Crystal record: CoSnSb (F-43m)

This crystal was derived from NiSnSb (F-43m) by replacing Ni by Co.

The geometry is from r2SCAN (VASP, 450 eV cutoff) under symmetry constraints. Values from the hybrid HSE06 (VASP) follow a separate relaxation.

Computing times, on virtual CPUs of a shared Intel Xeon server
Method | k-points | One run
r2SCAN (VASP) | 10×10×10 | not given
r2SCAN (GPAW) | 10×10×10 | 2.6 min on 2 CPUs
SCAN (VASP) | 10×10×10 | not given
HSE06 (VASP) | 8×8×8 | not given
PBEsol+DMFT (w2dynamics) | 16×16×16 | not given
One run is the wall time to compute the 3-atom cell from scratch, at fixed geometry with those k-points, plus any analysis of its bands, orbitals and charges, which differs between methods. HSE06 (VASP) takes its exact exchange from every second k-point along each axis. DMFT's k-points and times are for primitive cells, which can have fewer atoms, and one run covers its bands and all the iterations of its loop.

The properties listed below are for a state with no moment on Co. HSE06 tends to make a metal's bands too wide and its moments too large, so a GGA is often nearer to measurement.

The crystal is cubic (F-43m). Its primitive cell in JSON:
{"lattice_angstrom": [[0.0, 3.0941, 3.0941], [3.0941, 0.0, 3.0941], [3.0941, 3.0941, 0.0]], "species": ["Co", "Sn", "Sb"], "fractional": [[0.0, 0.0, 0.0], [0.75, 0.75, 0.75], [0.25, 0.25, 0.25]]}

Method | Formation energy (eV/atom) | Volume per atom (Å³)
r2SCAN | 0.061 | 19.75
HSE06 | 0.114 | 19.36

It has no band gap in r2SCAN, and the states at the Fermi level are mainly Co d. It has none in HSE06 either. N12 in the program VASP disagrees on the formation energy, giving −0.214 eV/atom. BLYP in the program Quantum ESPRESSO disagrees on the volume per atom, giving 21.62 Å³. The hybrid sX-LDA in the program VASP has no result, as it failed a test of convergence. Dynamical mean-field theory (PBEsol+DMFT in w2dynamics; U = 7.3 eV and J = 0.88 eV on Co d; a static U of 2 eV on Sb p) describes the paramagnet at 600 K. Such results depend on U and J, and some true Mott insulators stay metals. The paramagnet is a Fermi liquid. It has a mass enhancement of 1.3 and no large unscreened d moment.

At 0 K, PBEsol in the program VASP finds no imaginary vibration at the zone centre. In r2SCAN it is unstable against its elements.